Relaxed structures: Ca2Zn3

In Ca2Zn3, every Ca atom was replaced by Sr or Ba. Each began in the structure of Ca2Zn3, and the atoms and the lattice relaxed within its symmetry.

Ca2Zn3 (Immm), relaxed in LDA (SIESTA):
{"group": "Immm", "cell": {"a": 4.35, "b": 5.196, "c": 9.194}, "sites": [["Ca", "4i", 0, 0, 0.306], ["Zn", "2b", 0, 0.5, 0.5], ["Zn", "4g", 0, 0.252, 0]]}

Sr2Zn3 (Immm), relaxed in PBEsol (our DFT code):
{"group": "Immm", "cell": {"a": 4.435, "b": 5.756, "c": 9.87}, "sites": [["Sr", "4i", 0, 0, 0.3129], ["Zn", "2b", 0, 0.5, 0.5], ["Zn", "4g", 0, 0.2302, 0]]}

Sr2Zn3 (Immm), relaxed in LDA (SIESTA):
{"group": "Immm", "cell": {"a": 4.41, "b": 5.511, "c": 9.697}, "sites": [["Sr", "4i", 0, 0, 0.3102], ["Zn", "2b", 0, 0.5, 0.5], ["Zn", "4g", 0, 0.239, 0]]}

Ba2Zn3 (Immm), relaxed in PBEsol (our DFT code):
{"group": "Immm", "cell": {"a": 4.48, "b": 6.002, "c": 10.387}, "sites": [["Ba", "4i", 0, 0, 0.3211], ["Zn", "2b", 0, 0.5, 0.5], ["Zn", "4g", 0, 0.212, 0]]}

Ba2Zn3 (Immm), relaxed in LDA (SIESTA) (doubtful: it relaxed to a cell whose proportions differ from the given one's by over 8%):
{"group": "Immm", "cell": {"a": 4.453, "b": 5.651, "c": 10.21}, "sites": [["Ba", "4i", 0, 0, 0.3138], ["Zn", "2b", 0, 0.5, 0.5], ["Zn", "4g", 0, 0.2276, 0]]}

Ba2Zn3 (Immm), held on the lattice of Ca2Zn3, relaxed in r2SCAN (our DFT code):
{"group": "Immm", "cell": {"a": 4.439, "b": 5.319, "c": 9.49}, "sites": [["Ba", "4i", 0, 0, 0.306], ["Zn", "2b", 0, 0.5, 0.5], ["Zn", "4g", 0, 0.2411, 0]]}

Ba2Zn3 (Immm), held on the lattice of Ca2Zn3, relaxed in PBEsol (our DFT code):
{"group": "Immm", "cell": {"a": 4.402, "b": 5.286, "c": 9.372}, "sites": [["Ba", "4i", 0, 0, 0.3058], ["Zn", "2b", 0, 0.5, 0.5], ["Zn", "4g", 0, 0.2445, 0]]}

Ba2Zn3 (Immm), held on the lattice of Ca2Zn3, relaxed in LDA (SIESTA):
{"group": "Immm", "cell": {"a": 4.35, "b": 5.195, "c": 9.194}, "sites": [["Ba", "4i", 0, 0, 0.3051], ["Zn", "2b", 0, 0.5, 0.5], ["Zn", "4g", 0, 0.2467, 0]]}
